Computed properties of ScGa2AlN4 (Ama2)

ScGa2AlN4 was modelled from InGa2AlN4 (I-4; itself made from GaN by substitution) by replacing In by Bi, then rearranging the Al and Ga atoms into a pattern of space group Ama2, then replacing Bi by Sc.

HSE06: hybrid DFT (VASP), gave the structure
r2SCAN: meta-GGA DFT (VASP), relaxed for itself
MACE-MPA-0: machine-learned potential, relaxed for itself

Computing times, on virtual CPUs of a shared Intel Xeon server
Method | k-points | One run
HSE06 (VASP) | 2×2×2 | 6.3 min on 12 CPUs
r2SCAN (VASP) | 5×5×4 | 5 min on 4 CPUs
MACE-MPA-0 | n/a | under 1 s on 1 CPU
One run is the wall time to compute the 16-atom cell from scratch, at fixed geometry with those k-points, plus any analysis of its bands, orbitals and charges, which differs between methods. Semilocal runs correct the energies, forces and stresses of HSE06 (VASP) for a coarse k-mesh, and a single run's time leaves them out.

Optical values are for the mean permittivity over polarisations, from direct transitions, broadened by 0.1 eV or more, and lack excitons, local fields and phonons. They have a k-mesh of their own (8×8×6), which can leave them a few per cent off. For HSE06 they come from its own bands, often on a coarser mesh. The onset of absorption is not the band gap. In tests on known crystals, it was typically 23% too low in PBEsol and 8% too low in r2SCAN, but 9% too high with the hybrid HSE06. In tests on transparent crystals, the index at 589 nm was typically 11% too high in PBEsol and 6% too high in r2SCAN, and 3 or 4% off with the hybrid HSE06. The HSE06 k-mesh is coarse, which can put its gap about 0.1 eV off.

The crystal is orthorhombic (Ama2). Its primitive cell in POSCAR format:
ScGa2AlN4
1.0
-2.2803 2.2803 4.5585
2.2803 -2.2803 4.5585
4.5606 4.5606 0
N Al Ga Sc
8 2 4 2
Direct
0.3898 0.8691 0.9938
0.8976 0.3728 0.4938
0.8728 0.3976 0.9938
0.3691 0.8898 0.4938
0.8732 0.8622 0.2553
0.3622 0.3732 0.7553
0.3622 0.3732 0.2322
0.8732 0.8622 0.7322
0.9999 0.4999 0.2438
0.9999 0.4999 0.7438
0.5001 0.0001 0.7438
0.4998 0.5002 0.9938
0.0002 0.9998 0.4938
0.5001 0.0001 0.2438
0.9982 0.0016 0.9938
0.5016 0.4982 0.4938

Property | HSE06 | r2SCAN | MACE-MPA-0
Band gap (eV) | 4.28 | 3.39 | n/a
Formation energy (eV/atom) | −1.067 | −1.160 | −0.979
Volume per atom (Å³) | 11.85 | 11.90 | 12.01
Onset of strong absorption (10 per μm), in eV | 5.09 | 4.28 | n/a
Reflectance at 589 nm (%) | 14.7 | 17.5 | n/a
Refractive index at 589 nm | 2.24 | 2.44 | n/a

At 0 K, MACE-MPA-0 finds no imaginary vibration at the zone centre.